Relaxed structures: YScAlN3

In YScAlN3, every Sc atom was replaced by Ga or In. Each began in the structure of YScAlN3, and the atoms and the lattice relaxed within its symmetry.

YScAlN3 (Amm2), unstable to distortion according to a learned potential, relaxed in PBEsol (VASP):
{"group": "Amm2", "cell": {"a": 4.512, "b": 4.541, "c": 13.815}, "sites": [["Al", "2a", 0, 0, 0.0222], ["Al", "2a", 0, 0, 0.6658], ["N", "2a", 0, 0, 0.1619], ["N", "2a", 0, 0, 0.5164], ["N", "2a", 0, 0, 0.8126], ["N", "2b", 0.5, 0, 0.008], ["N", "2b", 0.5, 0, 0.3269], ["N", "2b", 0.5, 0, 0.6663], ["Sc", "2a", 0, 0, 0.3206], ["Sc", "2b", 0.5, 0, 0.1653], ["Y", "2b", 0.5, 0, 0.502], ["Y", "2b", 0.5, 0, 0.832]]}

YGaAlN3 (Amm2), held on the lattice of YScAlN3, relaxed in PBEsol (VASP):
{"group": "Amm2", "cell": {"a": 4.511, "b": 4.54, "c": 13.817}, "sites": [["Al", "2a", 0, 0, 0.0273], ["Al", "2a", 0, 0, 0.6665], ["Ga", "2a", 0, 0, 0.3091], ["Ga", "2b", 0.5, 0, 0.1662], ["N", "2a", 0, 0, 0.1653], ["N", "2a", 0, 0, 0.5248], ["N", "2a", 0, 0, 0.8095], ["N", "2b", 0.5, 0, 0.0125], ["N", "2b", 0.5, 0, 0.3199], ["N", "2b", 0.5, 0, 0.6665], ["Y", "2b", 0.5, 0, 0.5028], ["Y", "2b", 0.5, 0, 0.8296]]}
